Relaxed structures: HfZrTi2Si4

In HfZrTi2Si4, every Ti atom was replaced by V, Ni or Ta. Each began in the structure of HfZrTi2Si4, and the atoms and the lattice relaxed within its symmetry.

HfZrTi2Si4 (Pm), relaxed in LDA (Quantum ESPRESSO):
{"group": "Pm", "cell": {"a": 5.083, "b": 3.664, "c": 6.62, "beta": 90.11}, "sites": [["Hf", "1a", 0.6267, 0, 0.3256], ["Si", "1a", 0.1423, 0, 0.4722], ["Si", "1a", 0.3579, 0, 0.9404], ["Si", "1b", 0.6422, 0.5, 0.0286], ["Si", "1b", 0.8569, 0.5, 0.5588], ["Ti", "1a", 0.8727, 0, 0.8244], ["Ti", "1b", 0.3738, 0.5, 0.6748], ["Zr", "1b", 0.1274, 0.5, 0.1752]]}

HfZrV2Si4 (Pm), held on the lattice of HfZrTi2Si4, relaxed in LDA (Quantum ESPRESSO):
{"group": "Pm", "cell": {"a": 5.083, "b": 3.664, "c": 6.62, "beta": 90.11}, "sites": [["Hf", "1a", 0.6285, 0, 0.3245], ["Si", "1a", 0.1439, 0, 0.4841], ["Si", "1a", 0.3536, 0, 0.9288], ["Si", "1b", 0.6442, 0.5, 0.0172], ["Si", "1b", 0.8529, 0.5, 0.5701], ["V", "1a", 0.8723, 0, 0.8229], ["V", "1b", 0.3752, 0.5, 0.6751], ["Zr", "1b", 0.1294, 0.5, 0.1773]]}
